Computed properties of K2Sb2STe2Se (P1)

K2Sb2STe2Se was built from Rb2Sb2SSe3 (P1) by replacing 66.7% of the Se by Te in an ordered pattern, then replacing Rb by K.

r2SCAN: meta-GGA DFT (our DFT code), gave the structure
HSE06: hybrid DFT (our DFT code), relaxed for itself
PBEsol: plane-wave DFT (our DFT code), relaxed for itself
r2SCAN+SOC: meta-GGA DFT (our DFT code), relaxed for itself

Computing times, on virtual CPUs of a shared AMD EPYC server
Method | k-points | One run
r2SCAN (our DFT code) | 4×4×4 | 2.7 min on 1 CPU
PBEsol (our DFT code) | 4×4×4 | 94 s on 1 CPU
r2SCAN+SOC (our DFT code) | 4×4×4 | 3 min on 4 CPUs
MS-B86bl (VASP) | 4×4×4 | not given
DD-RSH-CAM (VASP) | 2×2×2 | not given
HSE06 (our DFT code) | 3×3×3 | 96 s on 2 CPUs
One run is the wall time to compute the 8-atom cell from scratch, at fixed geometry with those k-points, plus any analysis of its bands, orbitals and charges, which differs between methods. One run of DD-RSH-CAM (VASP) leaves out the run for its permittivity. Semilocal runs correct the energies, forces and stresses of HSE06 (our DFT code) for a coarse k-mesh, and a single run's time leaves them out.

The formation energy's elemental references include the S8 molecule. The HSE06 k-mesh is coarse, which can put its gap about 0.05 eV off.

Triclinic, P1 (No. 1), with a = 6.630 Å, b = 6.769 Å, c = 7.428 Å, α = 110.1°, β = 105.5°, γ = 96.2°
S (0.528, 0.078, 0.040)
Te (0.318, 0.194, 0.519), (0.800, 0.659, 0.452)
Se (0.915, 0.453, 0.911)
K (0.004, 0.001, 0.003), (0.348, 0.724, 0.589)
Sb (0.558, 0.414, 0.994), (0.731, 0.260, 0.490)

Sb has 1 S at 2.41 to 2.99, 1 Se at 2.61 to 2.79 and 2 Te at 2.80 to 3.17 Å.

Property | r2SCAN | HSE06 | PBEsol | r2SCAN+SOC
Band gap (eV) | 1.25 | 1.65 | 0.87 | 1.14
Formation energy (eV/atom) | −0.709 | −0.664 | −0.567 | −0.703
Volume per atom (Å³) | 36.76 | 37.46 | 34.32 | 36.78
Mean static permittivity | 16.4 | n/a | n/a | n/a
Bulk modulus (GPa) | n/a | n/a | 14 | n/a
Harmonic-mean electron mass (m_e) | 0.399 | 0.394 | 0.401 | n/a
Harmonic-mean hole mass (m_e) | 1.11 | 1.72 | 0.43 | n/a

MS-B86bl in the program VASP disagrees on the volume per atom, giving 40.70 Å³.

At 0 K, r2SCAN finds no imaginary vibration at the zone centre.